K4Ca2Cd2BiSb3 (Fmm2)

This crystal was derived from K2CaCdSb2 (P-4m2) by replacing 25% of the Sb by Bi in an ordered pattern.

HSE06: hybrid DFT (our DFT code), gave the structure
r2SCAN: meta-GGA DFT (our DFT code), relaxed for itself
PET-MAD-S 1.6: machine-learned potential, relaxed for itself

Computing times, on virtual CPUs of a shared AMD EPYC server
Method | k-points | One run
HSE06 (our DFT code) | 3×3×3 | 2.5 min on 2 CPUs
r2SCAN (our DFT code) | 4×4×4 | 2.2 min on 1 CPU
HISS (our DFT code) | 2×2×2 | 86 s on 1 CPU
PET-MAD-S 1.6 | n/a | under 1 s on 1 CPU
One run is the wall time to compute the 12-atom cell from scratch, at fixed geometry with those k-points, plus any analysis of its bands, orbitals and charges, which differs between methods. Semilocal runs correct the energies, forces and stresses of HSE06 (our DFT code) and HISS (our DFT code) for a coarse k-mesh, and a single run's time leaves them out.

Spin-orbit coupling is left out of the properties listed below, though the crystal holds Bi and Sb.

Property | Method and value
Band gap (eV) | HSE06 gives 1.10, r2SCAN gives 0.96
Formation energy (eV/atom) | HSE06 gives −0.710, r2SCAN gives −0.772, PET-MAD-S 1.6 gives −0.783
Volume per atom (Å³) | HSE06 gives 35.48, r2SCAN gives 35.19, PET-MAD-S 1.6 gives 35.13
Bulk modulus (GPa) | PET-MAD-S 1.6 gives 21
Harmonic-mean electron mass (m_e) | r2SCAN gives 0.127

In HSE06 the gap is direct in this ordered cell. PBEsol in our DFT code disagrees on the band gap, giving 0.61 eV. Local-orbital LDA in the program CP2K disagrees on the volume per atom, giving 32.44 Å³.

At 0 K, HSE06 finds no imaginary vibration at the zone centre.

The crystal is orthorhombic (Fmm2). Its primitive cell in extended XYZ format, in Å:
12
Lattice="-5.0172 0 -5.0118 -5.0172 0 5.0118 5.0172 8.4653 0" pbc="T T T"
K -5.017 2.959 2.506
K -5.017 3.017 -2.506
K 2.509 5.458 0
K -2.509 5.458 0
Ca 0 0.015 0.002
Ca -5.017 0.015 -0.002
Cd -2.526 0.015 2.506
Cd -7.509 0.015 2.506
Bi 0 6.626 -2.506
Sb 0 6.711 2.506
Sb -7.526 1.786 0
Sb -2.509 1.786 0